Relaxed structures: SnGeSb4Se8

The amount of Si in a sheet of SnGeSb4Se8 was varied, by putting it in place of one Sb atom (site 3 of 4) in cells of 28 and 14 atoms. In each cell the atoms and the in-plane lattice relaxed.

Si substituting for Sb (site 3 of 4) in a sheet of SnGeSb4Se8, 12.5% Si, relaxed in PBEsol (VASP):
28
Lattice="0 -7.8927 0 6.8313 3.9464 0 0 0 23.4915" pbc="T T F"
Se 6.818 0 6.484
Se 3.309 -1.795 6.594
Se 0.197 0 6.595
Se 3.309 1.795 6.594
Sb 2.265 -3.946 8.032
Sb 5.688 -1.965 8.048
Si 2.27 0 7.987
Sb 5.688 1.965 8.048
Se 1.178 -5.976 9.88
Se 1.178 -1.917 9.88
Se 4.473 0 9.895
Se 4.541 -3.946 9.955
Sb 6.826 0 11.499
Sb 3.414 -5.906 11.836
Sb 6.821 -3.946 11.778
Sb 3.414 -1.987 11.836
Se 2.242 -3.946 13.408
Se 5.713 -1.962 13.384
Se 2.259 0 13.447
Se 5.713 1.962 13.384
Sn 4.559 -3.946 15.521
Ge 1.16 -5.919 15.594
Ge 1.16 -1.973 15.594
Sn 4.57 0 15.563
Se 0.124 -3.946 16.937
Se 0.118 0 16.916
Se 3.315 -5.918 16.976
Se 3.315 -1.974 16.976

Si substituting for Sb (site 3 of 4) in a sheet of SnGeSb4Se8, 25% Si, relaxed in PBEsol (VASP):
14
Lattice="6.7794 0 0 0 3.868 0 0 0 23.4915" pbc="T T F"
Se 0.187 0 6.566
Se 3.188 1.934 6.673
Si 2.205 0 7.974
Sb 5.649 1.934 8.062
Se 1.213 1.934 9.782
Se 4.441 0 9.907
Sb 6.765 0 11.506
Sb 3.394 1.934 11.912
Se 5.672 1.934 13.403
Se 2.201 0 13.478
Sn 4.557 0 15.505
Ge 1.164 1.934 15.611
Se 0.114 0 16.962
Se 3.317 1.934 16.981
